Relaxed structures: La3SbAs2

In La3SbAs2, a fraction x of the As atoms was replaced by Bi. Every composition used one cell of 12 atoms with 4 of these sites, and the atoms and the lattice relaxed.

La3SbAs2 (Immm), relaxed in HISS (our DFT code):
{"group": "Immm", "cell": {"a": 4.445, "b": 6.328, "c": 13.395}, "sites": [["As", "4j", 0, 0.5, 0.3347], ["La", "2a", 0, 0, 0], ["La", "4i", 0, 0, 0.3242], ["Sb", "2d", 0, 0.5, 0]]}

La3SbAs2 (started in Immm), relaxed in WC (SIESTA):
{"group": "C2/m", "cell": {"a": 7.65, "b": 13.27, "c": 4.398, "beta": 125.08}, "sites": [["As", "4h", 0, 0.1648, 0.5], ["La", "2a", 0, 0, 0], ["La", "4g", 0, 0.3241, 0], ["Sb", "2d", 0, 0.5, 0.5]]}

La6Sb2BiAs3 (C2), relaxed in PBEsol (our DFT code):
{"group": "C2", "cell": {"a": 7.722, "b": 13.369, "c": 7.712, "beta": 109.62}, "sites": [["As", "2a", 0, 0.0822, 0], ["As", "2a", 0, 0.4154, 0], ["As", "2b", 0, 0.5857, 0.5], ["Bi", "2b", 0, 0.9128, 0.5], ["La", "4c", 0.2396, 0.426, 0.7558], ["La", "4c", 0.2407, 0.2437, 0.2419], ["La", "4c", 0.242, 0.5802, 0.2443], ["Sb", "2a", 0, 0.7541, 0], ["Sb", "2b", 0, 0.2498, 0.5]]}

La6Sb2BiAs3 (C2), relaxed in HSE06 (our DFT code):
{"group": "C2", "cell": {"a": 7.815, "b": 13.532, "c": 7.806, "beta": 109.64}, "sites": [["As", "2a", 0, 0.085, 0], ["As", "2b", 0, 0.5826, 0.5], ["As", "2b", 0, 0.9159, 0.5], ["Bi", "2a", 0, 0.4133, 0], ["La", "4c", 0.2402, 0.9258, 0.2559], ["La", "4c", 0.2413, 0.744, 0.7427], ["La", "4c", 0.2425, 0.0802, 0.7451], ["Sb", "2a", 0, 0.75, 0], ["Sb", "2b", 0, 0.2533, 0.5]]}

La3SbBiAs (C2/c), relaxed in PBEsol (our DFT code):
{"group": "C2/c", "cell": {"a": 7.839, "b": 13.506, "c": 7.774, "beta": 109.28}, "sites": [["As", "4e", 0, 0.4148, 0.25], ["Bi", "4e", 0, 0.0817, 0.25], ["La", "4d", 0.25, 0.25, 0.5], ["La", "8f", 0.2306, 0.4194, 0.9987], ["Sb", "4e", 0, 0.2452, 0.75]]}

La3SbBiAs (C2/c), relaxed in HSE06 (our DFT code):
{"group": "C2/c", "cell": {"a": 7.926, "b": 13.675, "c": 7.873, "beta": 109.29}, "sites": [["As", "4e", 0, 0.0844, 0.25], ["Bi", "4e", 0, 0.4179, 0.25], ["La", "4d", 0.25, 0.25, 0.5], ["La", "8f", 0.2318, 0.0806, 0.9995], ["Sb", "4e", 0, 0.2538, 0.75]]}

La3SbBiAs (C2/c), relaxed in HISS (our DFT code):
{"group": "C2/c", "cell": {"a": 7.934, "b": 13.693, "c": 7.882, "beta": 109.29}, "sites": [["As", "4e", 0, 0.0843, 0.25], ["Bi", "4e", 0, 0.4178, 0.25], ["La", "4d", 0.25, 0.25, 0.5], ["La", "8f", 0.2321, 0.0805, 0.9998], ["Sb", "4e", 0, 0.2535, 0.75]]}

La3SbBiAs (C2/c), relaxed in WC (SIESTA):
{"group": "C2/c", "cell": {"a": 7.858, "b": 13.534, "c": 7.791, "beta": 109.28}, "sites": [["As", "4e", 0, 0.0851, 0.25], ["Bi", "4e", 0, 0.4183, 0.25], ["La", "4d", 0.25, 0.25, 0.5], ["La", "8f", 0.2307, 0.0807, 0.9985], ["Sb", "4e", 0, 0.2547, 0.75]]}

La6Sb2Bi3As (C2), relaxed in PBEsol (our DFT code):
{"group": "C2", "cell": {"a": 7.903, "b": 13.668, "c": 7.894, "beta": 109.44}, "sites": [["As", "2b", 0, 0.583, 0.5], ["Bi", "2a", 0, 0.0822, 0], ["Bi", "2a", 0, 0.4128, 0], ["Bi", "2b", 0, 0.9183, 0.5], ["La", "4c", 0.2388, 0.5863, 0.2551], ["La", "4c", 0.2409, 0.4199, 0.7419], ["La", "4c", 0.2412, 0.7438, 0.7423], ["Sb", "2a", 0, 0.7544, 0], ["Sb", "2b", 0, 0.2492, 0.5]]}

La6Sb2Bi3As (C2), relaxed in HSE06 (our DFT code):
{"group": "C2", "cell": {"a": 7.996, "b": 13.834, "c": 7.988, "beta": 109.46}, "sites": [["As", "2a", 0, 0.0832, 0], ["Bi", "2a", 0, 0.4179, 0], ["Bi", "2b", 0, 0.5825, 0.5], ["Bi", "2b", 0, 0.9135, 0.5], ["La", "4c", 0.2395, 0.086, 0.7552], ["La", "4c", 0.2415, 0.9199, 0.2427], ["La", "4c", 0.2417, 0.2441, 0.243], ["Sb", "2a", 0, 0.7494, 0], ["Sb", "2b", 0, 0.2536, 0.5]]}

La3SbBi2 (Immm), relaxed in r2SCAN (our DFT code):
{"group": "Immm", "cell": {"a": 4.686, "b": 6.629, "c": 14.063}, "sites": [["Bi", "4j", 0, 0.5, 0.3327], ["La", "2a", 0, 0, 0], ["La", "4i", 0, 0, 0.336], ["Sb", "2d", 0, 0.5, 0]]}

La3SbBi2 (Immm), relaxed in PBEsol (our DFT code):
{"group": "Immm", "cell": {"a": 4.612, "b": 6.522, "c": 13.834}, "sites": [["Bi", "4j", 0, 0.5, 0.3324], ["La", "2a", 0, 0, 0], ["La", "4i", 0, 0, 0.3363], ["Sb", "2d", 0, 0.5, 0]]}

La3SbBi2 (started in Immm), relaxed in HSE06 (our DFT code):
{"group": "C2/m", "cell": {"a": 8.081, "b": 13.998, "c": 4.666, "beta": 125.25}, "sites": [["Bi", "4h", 0, 0.1674, 0.5], ["La", "2a", 0, 0, 0], ["La", "4g", 0, 0.3361, 0], ["Sb", "2d", 0, 0.5, 0.5]]}

La3SbBi2 (Immm), relaxed in WC (SIESTA):
{"group": "Immm", "cell": {"a": 4.62, "b": 6.53, "c": 13.853}, "sites": [["Bi", "4j", 0, 0.5, 0.3324], ["La", "2a", 0, 0, 0], ["La", "4i", 0, 0, 0.3364], ["Sb", "2d", 0, 0.5, 0]]}
